Relaxed structures: MgSiN2

In MgSiN2, one Mg atom in 8 was replaced by Cu or Ag. All runs used one cell of 32 atoms, in which the atoms and the lattice relaxed.

Cu substituting for Mg in MgSiN2 (Pna21), 1 in 8, spin-polarized, relaxed in PBEsol (VASP):
32
Lattice="-5.2365 0.0003 -4.9726 5.2654 -0.0011 -5.003 0.0153 -6.4665 -4.9883" pbc="T T T"
N 0.288 -5.852 -13.23
Mg -0.393 -4.029 -12.516
N 2.073 -5.452 -10.461
N -3.136 -5.473 -10.377
N -0.528 -4.206 -10.413
Si 0.383 -5.646 -9.981
Si 3.037 -4.06 -9.981
Si -2.213 -4.031 -9.956
Mg 0.509 -2.404 -10.028
N 0.294 -5.851 -8.244
N 2.901 -3.873 -8.246
N -2.338 -3.849 -8.224
N -2.033 -1.009 -7.97
N 0.579 -2.233 -7.927
Mg -3.034 -5.682 -7.573
Mg 2.232 -5.702 -7.509
Mg -0.404 -4.036 -7.537
Si -2.952 -2.41 -7.477
Si 2.264 -2.442 -7.494
Si -0.359 -0.813 -7.484
N 2.36 -2.624 -5.758
N -0.273 -0.602 -5.755
N -2.808 -2.594 -5.729
N -0.539 -4.248 -5.432
Mg 3.061 -0.792 -5.08
Si 0.391 -5.668 -4.981
Mg 0.405 -2.42 -5.045
Cu -2.235 -0.795 -5.017
N 0.586 -2.234 -2.933
N -2.057 -1.022 -2.937
Si -0.356 -0.813 -2.509
N -0.264 -0.614 -0.776

Ag substituting for Mg in MgSiN2 (Pna21), 1 in 8, spin-polarized, relaxed in PBEsol (VASP):
32
Lattice="-5.2534 -0.0022 -5.0032 5.2771 -0.003 -5.0279 0.0124 -6.5314 -5.0189" pbc="T T T"
N 0.287 -5.909 -13.319
Mg -0.397 -4.072 -12.587
N 2.09 -5.522 -10.465
N -3.22 -5.399 -10.52
N -0.536 -4.275 -10.478
Mg 0.49 -2.454 -10.078
Si 0.387 -5.717 -10.035
Si -2.222 -4.061 -10.023
Si 3.033 -4.116 -10.025
N 0.273 -5.92 -8.295
N -2.348 -3.901 -8.29
N 2.913 -3.885 -8.292
N 0.586 -2.269 -7.977
N -2.03 -1.039 -8
Mg -3.054 -5.727 -7.565
Mg 2.234 -5.748 -7.598
Mg -0.411 -4.084 -7.579
Si -2.97 -2.46 -7.546
Si 2.269 -2.467 -7.511
Si -0.334 -0.827 -7.538
N -2.891 -2.741 -5.82
N 2.376 -2.644 -5.774
N -0.149 -0.618 -5.827
N -0.564 -4.286 -5.466
Mg 0.412 -2.451 -5.078
Ag -2.33 -0.794 -5.068
Mg 3.077 -0.806 -5.124
Si 0.379 -5.695 -5.017
N 0.58 -2.248 -2.962
N -2.066 -1.015 -2.807
Si -0.343 -0.819 -2.502
N -0.223 -0.615 -0.767
